Relaxed structures: Y6ScInN8

In Y6ScInN8, every In atom was replaced by Al or Ga. Each began in the structure of Y6ScInN8, and the atoms and the lattice relaxed within its symmetry.

Y6ScInN8 (C2/m), relaxed in PBEsol (VASP):
{"group": "C2/m", "cell": {"a": 22.055, "b": 3.391, "c": 5.884, "beta": 95.39}, "sites": [["In", "2d", 0, 0.5, 0.5], ["N", "4i", 0.0591, 0.5, 0.1727], ["N", "4i", 0.0596, 0, 0.6931], ["N", "4i", 0.1852, 0.5, 0.5584], ["N", "4i", 0.1865, 0, 0.0628], ["Sc", "2a", 0, 0, 0], ["Y", "4i", 0.1211, 0, 0.372], ["Y", "4i", 0.1216, 0.5, 0.872], ["Y", "4i", 0.2498, 0.5, 0.2499]]}
